Relaxed structures: TiMo2Mn

In TiMo2Mn, one Mn atom in 8 was replaced by V, Fe or Ni. All runs used one cell of 32 atoms, in which the atoms and the lattice relaxed.

TiMo2Mn (F-43m), relaxed in HSE06:
{"group": "F-43m", "cell": {"a": 6.095}, "sites": [["Mn", "4c", 0.25, 0.25, 0.25], ["Mo", "4b", 0, 0, 0.5], ["Mo", "4d", 0.25, 0.25, 0.75], ["Ti", "4a", 0, 0, 0]]}

TiMo2Mn (F-43m), relaxed in HISS:
{"group": "F-43m", "cell": {"a": 6.101}, "sites": [["Mn", "4c", 0.25, 0.25, 0.25], ["Mo", "4b", 0, 0, 0.5], ["Mo", "4d", 0.25, 0.25, 0.75], ["Ti", "4a", 0, 0, 0]]}

V substituting for Mn in TiMo2Mn (F-43m), 1 in 8, relaxed in r2SCAN:
{"group": "F-43m", "cell": {"a": 12.263}, "sites": [["Mn", "4b", 0, 0, 0.5], ["Mn", "24g", 0.0002, 0.25, 0.75], ["Mo", "4c", 0.25, 0.25, 0.25], ["Mo", "4d", 0.25, 0.25, 0.75], ["Mo", "16e", 0.1247, 0.1247, 0.3753], ["Mo", "16e", 0.1258, 0.1258, 0.8742], ["Mo", "24f", 0, 0, 0.2492], ["Ti", "16e", 0.1243, 0.1243, 0.6243], ["Ti", "16e", 0.1272, 0.1272, 0.1272], ["V", "4a", 0, 0, 0]]}

V substituting for Mn in TiMo2Mn (F-43m), 1 in 8, relaxed in PBEsol:
{"group": "F-43m", "cell": {"a": 12.178}, "sites": [["Mn", "4b", 0, 0, 0.5], ["Mn", "24g", 0.0001, 0.25, 0.75], ["Mo", "4c", 0.25, 0.25, 0.25], ["Mo", "4d", 0.25, 0.25, 0.75], ["Mo", "16e", 0.1247, 0.1247, 0.3753], ["Mo", "16e", 0.1257, 0.1257, 0.8743], ["Mo", "24f", 0, 0, 0.2496], ["Ti", "16e", 0.1244, 0.1244, 0.6244], ["Ti", "16e", 0.1269, 0.1269, 0.1269], ["V", "4a", 0, 0, 0]]}

V substituting for Mn in TiMo2Mn (F-43m), 1 in 8, relaxed in HSE06:
{"group": "F-43m", "cell": {"a": 12.221}, "sites": [["Mn", "4b", 0, 0, 0.5], ["Mn", "24g", 0.0007, 0.25, 0.75], ["Mo", "4c", 0.25, 0.25, 0.25], ["Mo", "4d", 0.25, 0.25, 0.75], ["Mo", "16e", 0.1247, 0.1247, 0.3753], ["Mo", "16e", 0.1265, 0.1265, 0.8735], ["Mo", "24f", 0, 0, 0.2477], ["Ti", "16e", 0.1237, 0.1237, 0.6237], ["Ti", "16e", 0.1285, 0.1285, 0.1285], ["V", "4a", 0, 0, 0]]}

V substituting for Mn in TiMo2Mn (F-43m), 1 in 8, relaxed in HISS:
{"group": "F-43m", "cell": {"a": 12.225}, "sites": [["Mn", "4b", 0, 0, 0.5], ["Mn", "24g", 0.0006, 0.25, 0.75], ["Mo", "4c", 0.25, 0.25, 0.25], ["Mo", "4d", 0.25, 0.25, 0.75], ["Mo", "16e", 0.1247, 0.1247, 0.3753], ["Mo", "16e", 0.1271, 0.1271, 0.8729], ["Mo", "24f", 0, 0, 0.2462], ["Ti", "16e", 0.1233, 0.1233, 0.6233], ["Ti", "16e", 0.1293, 0.1293, 0.1293], ["V", "4a", 0, 0, 0]]}

Fe substituting for Mn in TiMo2Mn (F-43m), 1 in 8, relaxed in r2SCAN:
{"group": "F-43m", "cell": {"a": 12.23}, "sites": [["Fe", "4a", 0, 0, 0], ["Mn", "4b", 0, 0, 0.5], ["Mn", "24g", 0.0002, 0.25, 0.75], ["Mo", "4c", 0.25, 0.25, 0.25], ["Mo", "4d", 0.25, 0.25, 0.75], ["Mo", "16e", 0.1252, 0.1252, 0.3748], ["Mo", "16e", 0.1257, 0.1257, 0.8743], ["Mo", "24f", 0, 0, 0.2496], ["Ti", "16e", 0.1246, 0.1246, 0.1246], ["Ti", "16e", 0.1248, 0.1248, 0.6248]]}

Fe substituting for Mn in TiMo2Mn (F-43m), 1 in 8, relaxed in PBEsol:
{"group": "F-43m", "cell": {"a": 12.146}, "sites": [["Fe", "4a", 0, 0, 0], ["Mn", "4b", 0, 0, 0.5], ["Mn", "24g", 0.0002, 0.25, 0.75], ["Mo", "4c", 0.25, 0.25, 0.25], ["Mo", "4d", 0.25, 0.25, 0.75], ["Mo", "16e", 0.1252, 0.1252, 0.3748], ["Mo", "16e", 0.1256, 0.1256, 0.8744], ["Mo", "24f", 0, 0, 0.2496], ["Ti", "16e", 0.1247, 0.1247, 0.1247], ["Ti", "16e", 0.1248, 0.1248, 0.6248]]}

Fe substituting for Mn in TiMo2Mn (F-43m), 1 in 8, relaxed in HSE06:
{"group": "F-43m", "cell": {"a": 12.188}, "sites": [["Fe", "4a", 0, 0, 0], ["Mn", "4b", 0, 0, 0.5], ["Mn", "24g", 0.0004, 0.25, 0.75], ["Mo", "4c", 0.25, 0.25, 0.25], ["Mo", "4d", 0.25, 0.25, 0.75], ["Mo", "16e", 0.1253, 0.1253, 0.3747], ["Mo", "16e", 0.1259, 0.1259, 0.8741], ["Mo", "24f", 0, 0, 0.2491], ["Ti", "16e", 0.1246, 0.1246, 0.1246], ["Ti", "16e", 0.1246, 0.1246, 0.6246]]}

Fe substituting for Mn in TiMo2Mn (F-43m), 1 in 8, relaxed in HISS:
{"group": "F-43m", "cell": {"a": 12.196}, "sites": [["Fe", "4a", 0, 0, 0], ["Mn", "4b", 0, 0, 0.5], ["Mn", "24g", 0.0004, 0.25, 0.75], ["Mo", "4c", 0.25, 0.25, 0.25], ["Mo", "4d", 0.25, 0.25, 0.75], ["Mo", "16e", 0.1253, 0.1253, 0.3747], ["Mo", "16e", 0.1261, 0.1261, 0.8739], ["Mo", "24f", 0, 0, 0.2488], ["Ti", "16e", 0.1244, 0.1244, 0.6244], ["Ti", "16e", 0.1247, 0.1247, 0.1247]]}

Ni substituting for Mn in TiMo2Mn (F-43m), 1 in 8, relaxed in r2SCAN:
{"group": "F-43m", "cell": {"a": 12.236}, "sites": [["Mn", "4b", 0, 0, 0.5], ["Mn", "24g", 0.0001, 0.25, 0.75], ["Mo", "4c", 0.25, 0.25, 0.25], ["Mo", "4d", 0.25, 0.25, 0.75], ["Mo", "16e", 0.1254, 0.1254, 0.3746], ["Mo", "16e", 0.1275, 0.1275, 0.8725], ["Mo", "24f", 0, 0, 0.248], ["Ni", "4a", 0, 0, 0], ["Ti", "16e", 0.1241, 0.1241, 0.6241], ["Ti", "16e", 0.1256, 0.1256, 0.1256]]}

Ni substituting for Mn in TiMo2Mn (F-43m), 1 in 8, relaxed in PBEsol:
{"group": "F-43m", "cell": {"a": 12.151}, "sites": [["Mn", "4b", 0, 0, 0.5], ["Mn", "24g", 0.0001, 0.25, 0.25], ["Mo", "4c", 0.25, 0.25, 0.25], ["Mo", "4d", 0.25, 0.25, 0.75], ["Mo", "16e", 0.1254, 0.1254, 0.3746], ["Mo", "16e", 0.1274, 0.1274, 0.8726], ["Mo", "24f", 0, 0, 0.2483], ["Ni", "4a", 0, 0, 0], ["Ti", "16e", 0.1243, 0.1243, 0.6243], ["Ti", "16e", 0.1255, 0.1255, 0.1255]]}

Ni substituting for Mn in TiMo2Mn (F-43m), 1 in 8, relaxed in HSE06:
{"group": "F-43m", "cell": {"a": 12.195}, "sites": [["Mn", "4b", 0, 0, 0.5], ["Mn", "24g", 0.0005, 0.25, 0.75], ["Mo", "4c", 0.25, 0.25, 0.25], ["Mo", "4d", 0.25, 0.25, 0.75], ["Mo", "16e", 0.1252, 0.1252, 0.3748], ["Mo", "16e", 0.128, 0.128, 0.872], ["Mo", "24f", 0, 0, 0.2475], ["Ni", "4a", 0, 0, 0], ["Ti", "16e", 0.1238, 0.1238, 0.6238], ["Ti", "16e", 0.1263, 0.1263, 0.1263]]}

Ni substituting for Mn in TiMo2Mn (F-43m), 1 in 8, relaxed in HISS:
{"group": "F-43m", "cell": {"a": 12.197}, "sites": [["Mn", "4b", 0, 0, 0.5], ["Mn", "24g", 0.0006, 0.25, 0.75], ["Mo", "4c", 0.25, 0.25, 0.25], ["Mo", "4d", 0.25, 0.25, 0.75], ["Mo", "16e", 0.1252, 0.1252, 0.3748], ["Mo", "16e", 0.1283, 0.1283, 0.8717], ["Mo", "24f", 0, 0, 0.247], ["Ni", "4a", 0, 0, 0], ["Ti", "16e", 0.1236, 0.1236, 0.6236], ["Ti", "16e", 0.1265, 0.1265, 0.1265]]}
